Relaxed structures: Be3Hg3SeTe5

A uniaxial stress strained Be3Hg3SeTe5 along [0001]. Positive strain is tensile. Indices refer to the conventional cell of the ordered crystal (P3m1). The atoms and the rest of the lattice relaxed, so that the only stress is the imposed one.

Be3Hg3SeTe5 (P3m1), relaxed in r2SCAN (VASP):
{"group": "P3m1", "cell": {"a": 4.241, "c": 21.435}, "sites": [["Be", "1a", 0, 0, 0.1818], ["Be", "1a", 0, 0, 0.5013], ["Be", "1c", "2/3", "1/3", 0.6518], ["Hg", "1a", 0, 0, 0.827], ["Hg", "1c", "2/3", "1/3", 0.0177], ["Hg", "1c", "2/3", "1/3", 0.3364], ["Se", "1a", 0, 0, 0.2851], ["Te", "1a", 0, 0, 0.6158], ["Te", "1a", 0, 0, 0.9553], ["Te", "1c", "2/3", "1/3", 0.1466], ["Te", "1c", "2/3", "1/3", 0.4662], ["Te", "1c", "2/3", "1/3", 0.7649]]}

Be3Hg3SeTe5 (P3m1), relaxed in MS-B86bl (VASP):
{"group": "P3m1", "cell": {"a": 4.253, "c": 21.369}, "sites": [["Be", "1a", 0, 0, 0.181], ["Be", "1a", 0, 0, 0.5011], ["Be", "1c", "2/3", "1/3", 0.6524], ["Hg", "1a", 0, 0, 0.8271], ["Hg", "1c", "2/3", "1/3", 0.0165], ["Hg", "1c", "2/3", "1/3", 0.3361], ["Se", "1a", 0, 0, 0.2854], ["Te", "1a", 0, 0, 0.6166], ["Te", "1a", 0, 0, 0.9556], ["Te", "1c", "2/3", "1/3", 0.1456], ["Te", "1c", "2/3", "1/3", 0.466], ["Te", "1c", "2/3", "1/3", 0.7667]]}

Be3Hg3SeTe5 (P3m1), -1% uniaxial strain along [0001], relaxed in r2SCAN (VASP):
{"group": "P3m1", "cell": {"a": 4.253, "c": 21.22}, "sites": [["Be", "1a", 0, 0, 0.1814], ["Be", "1a", 0, 0, 0.5011], ["Be", "1c", "2/3", "1/3", 0.6518], ["Hg", "1a", 0, 0, 0.8266], ["Hg", "1c", "2/3", "1/3", 0.017], ["Hg", "1c", "2/3", "1/3", 0.336], ["Se", "1a", 0, 0, 0.2855], ["Te", "1a", 0, 0, 0.6162], ["Te", "1a", 0, 0, 0.9557], ["Te", "1c", "2/3", "1/3", 0.1467], ["Te", "1c", "2/3", "1/3", 0.4665], ["Te", "1c", "2/3", "1/3", 0.7654]]}

Be3Hg3SeTe5 (P3m1), -1% uniaxial strain along [0001], relaxed in PBEsol (VASP):
{"group": "P3m1", "cell": {"a": 4.216, "c": 21.038}, "sites": [["Be", "1a", 0, 0, 0.1813], ["Be", "1a", 0, 0, 0.5005], ["Be", "1c", "2/3", "1/3", 0.6507], ["Hg", "1a", 0, 0, 0.8265], ["Hg", "1c", "2/3", "1/3", 0.0175], ["Hg", "1c", "2/3", "1/3", 0.3359], ["Se", "1a", 0, 0, 0.286], ["Te", "1a", 0, 0, 0.6163], ["Te", "1a", 0, 0, 0.9558], ["Te", "1c", "2/3", "1/3", 0.1475], ["Te", "1c", "2/3", "1/3", 0.4669], ["Te", "1c", "2/3", "1/3", 0.765]]}

Be3Hg3SeTe5 (P3m1), -1% uniaxial strain along [0001], relaxed in MS-B86bl (VASP):
{"group": "P3m1", "cell": {"a": 4.265, "c": 21.156}, "sites": [["Be", "1a", 0, 0, 0.1808], ["Be", "1a", 0, 0, 0.5008], ["Be", "1c", "2/3", "1/3", 0.6522], ["Hg", "1a", 0, 0, 0.8266], ["Hg", "1c", "2/3", "1/3", 0.016], ["Hg", "1c", "2/3", "1/3", 0.3356], ["Se", "1a", 0, 0, 0.2858], ["Te", "1a", 0, 0, 0.6169], ["Te", "1a", 0, 0, 0.9559], ["Te", "1c", "2/3", "1/3", 0.1459], ["Te", "1c", "2/3", "1/3", 0.4663], ["Te", "1c", "2/3", "1/3", 0.7671]]}

Be3Hg3SeTe5 (P3m1), +1% uniaxial strain along [0001], relaxed in r2SCAN (VASP):
{"group": "P3m1", "cell": {"a": 4.227, "c": 21.649}, "sites": [["Be", "1a", 0, 0, 0.1822], ["Be", "1a", 0, 0, 0.5014], ["Be", "1c", "2/3", "1/3", 0.6518], ["Hg", "1a", 0, 0, 0.8274], ["Hg", "1c", "2/3", "1/3", 0.0184], ["Hg", "1c", "2/3", "1/3", 0.3368], ["Se", "1a", 0, 0, 0.2848], ["Te", "1a", 0, 0, 0.6155], ["Te", "1a", 0, 0, 0.9549], ["Te", "1c", "2/3", "1/3", 0.1465], ["Te", "1c", "2/3", "1/3", 0.4659], ["Te", "1c", "2/3", "1/3", 0.7644]]}

Be3Hg3SeTe5 (P3m1), +1% uniaxial strain along [0001], relaxed in PBEsol (VASP):
{"group": "P3m1", "cell": {"a": 4.19, "c": 21.463}, "sites": [["Be", "1a", 0, 0, 0.1818], ["Be", "1a", 0, 0, 0.5011], ["Be", "1c", "2/3", "1/3", 0.6512], ["Hg", "1a", 0, 0, 0.8273], ["Hg", "1c", "2/3", "1/3", 0.0185], ["Hg", "1c", "2/3", "1/3", 0.3369], ["Se", "1a", 0, 0, 0.2852], ["Te", "1a", 0, 0, 0.6156], ["Te", "1a", 0, 0, 0.9551], ["Te", "1c", "2/3", "1/3", 0.1468], ["Te", "1c", "2/3", "1/3", 0.4663], ["Te", "1c", "2/3", "1/3", 0.7642]]}

Be3Hg3SeTe5 (P3m1), +1% uniaxial strain along [0001], relaxed in MS-B86bl (VASP):
{"group": "P3m1", "cell": {"a": 4.241, "c": 21.584}, "sites": [["Be", "1a", 0, 0, 0.1813], ["Be", "1a", 0, 0, 0.5013], ["Be", "1c", "2/3", "1/3", 0.6525], ["Hg", "1a", 0, 0, 0.8274], ["Hg", "1c", "2/3", "1/3", 0.017], ["Hg", "1c", "2/3", "1/3", 0.3365], ["Se", "1a", 0, 0, 0.285], ["Te", "1a", 0, 0, 0.6163], ["Te", "1a", 0, 0, 0.9552], ["Te", "1c", "2/3", "1/3", 0.1453], ["Te", "1c", "2/3", "1/3", 0.4658], ["Te", "1c", "2/3", "1/3", 0.7663]]}

Be3Hg3SeTe5 (P3m1), +2% uniaxial strain along [0001], relaxed in r2SCAN (VASP):
{"group": "P3m1", "cell": {"a": 4.216, "c": 21.863}, "sites": [["Be", "1a", 0, 0, 0.1825], ["Be", "1a", 0, 0, 0.5016], ["Be", "1c", "2/3", "1/3", 0.6519], ["Hg", "1a", 0, 0, 0.8278], ["Hg", "1c", "2/3", "1/3", 0.0188], ["Hg", "1c", "2/3", "1/3", 0.3372], ["Se", "1a", 0, 0, 0.2845], ["Te", "1a", 0, 0, 0.6151], ["Te", "1a", 0, 0, 0.9546], ["Te", "1c", "2/3", "1/3", 0.1462], ["Te", "1c", "2/3", "1/3", 0.4657], ["Te", "1c", "2/3", "1/3", 0.764]]}

Be3Hg3SeTe5 (P3m1), +2% uniaxial strain along [0001], relaxed in PBEsol (VASP):
{"group": "P3m1", "cell": {"a": 4.178, "c": 21.676}, "sites": [["Be", "1a", 0, 0, 0.1821], ["Be", "1a", 0, 0, 0.5014], ["Be", "1c", "2/3", "1/3", 0.6514], ["Hg", "1a", 0, 0, 0.8277], ["Hg", "1c", "2/3", "1/3", 0.0189], ["Hg", "1c", "2/3", "1/3", 0.3373], ["Se", "1a", 0, 0, 0.2848], ["Te", "1a", 0, 0, 0.6152], ["Te", "1a", 0, 0, 0.9548], ["Te", "1c", "2/3", "1/3", 0.1465], ["Te", "1c", "2/3", "1/3", 0.466], ["Te", "1c", "2/3", "1/3", 0.7639]]}

Be3Hg3SeTe5 (P3m1), +2% uniaxial strain along [0001], relaxed in MS-B86bl (VASP):
{"group": "P3m1", "cell": {"a": 4.23, "c": 21.797}, "sites": [["Be", "1a", 0, 0, 0.1815], ["Be", "1a", 0, 0, 0.5016], ["Be", "1c", "2/3", "1/3", 0.6527], ["Hg", "1a", 0, 0, 0.8278], ["Hg", "1c", "2/3", "1/3", 0.0174], ["Hg", "1c", "2/3", "1/3", 0.3369], ["Se", "1a", 0, 0, 0.2847], ["Te", "1a", 0, 0, 0.616], ["Te", "1a", 0, 0, 0.9549], ["Te", "1c", "2/3", "1/3", 0.1451], ["Te", "1c", "2/3", "1/3", 0.4655], ["Te", "1c", "2/3", "1/3", 0.766]]}

Be3Hg3SeTe5 (P3m1), +2% uniaxial strain along [0001], other dimensions held, relaxed in r2SCAN (VASP):
{"group": "P3m1", "cell": {"a": 4.24, "c": 21.863}, "sites": [["Be", "1a", 0, 0, 0.1825], ["Be", "1a", 0, 0, 0.5016], ["Be", "1c", "2/3", "1/3", 0.6521], ["Hg", "1a", 0, 0, 0.8276], ["Hg", "1c", "2/3", "1/3", 0.0184], ["Hg", "1c", "2/3", "1/3", 0.3368], ["Se", "1a", 0, 0, 0.2846], ["Te", "1a", 0, 0, 0.6153], ["Te", "1a", 0, 0, 0.9548], ["Te", "1c", "2/3", "1/3", 0.1462], ["Te", "1c", "2/3", "1/3", 0.4657], ["Te", "1c", "2/3", "1/3", 0.7644]]}

Be3Hg3SeTe5 (P3m1), +2% uniaxial strain along [0001], other dimensions held, relaxed in PBEsol (VASP):
{"group": "P3m1", "cell": {"a": 4.203, "c": 21.676}, "sites": [["Be", "1a", 0, 0, 0.1821], ["Be", "1a", 0, 0, 0.5014], ["Be", "1c", "2/3", "1/3", 0.6516], ["Hg", "1a", 0, 0, 0.8275], ["Hg", "1c", "2/3", "1/3", 0.0184], ["Hg", "1c", "2/3", "1/3", 0.3368], ["Se", "1a", 0, 0, 0.285], ["Te", "1a", 0, 0, 0.6155], ["Te", "1a", 0, 0, 0.955], ["Te", "1c", "2/3", "1/3", 0.1465], ["Te", "1c", "2/3", "1/3", 0.466], ["Te", "1c", "2/3", "1/3", 0.7644]]}

Be3Hg3SeTe5 (P3m1), +2% uniaxial strain along [0001], other dimensions held, relaxed in MS-B86bl (VASP):
{"group": "P3m1", "cell": {"a": 4.253, "c": 21.797}, "sites": [["Be", "1a", 0, 0, 0.1814], ["Be", "1a", 0, 0, 0.5016], ["Be", "1c", "2/3", "1/3", 0.6529], ["Hg", "1a", 0, 0, 0.8276], ["Hg", "1c", "2/3", "1/3", 0.017], ["Hg", "1c", "2/3", "1/3", 0.3365], ["Se", "1a", 0, 0, 0.2848], ["Te", "1a", 0, 0, 0.6162], ["Te", "1a", 0, 0, 0.9551], ["Te", "1c", "2/3", "1/3", 0.145], ["Te", "1c", "2/3", "1/3", 0.4655], ["Te", "1c", "2/3", "1/3", 0.7664]]}
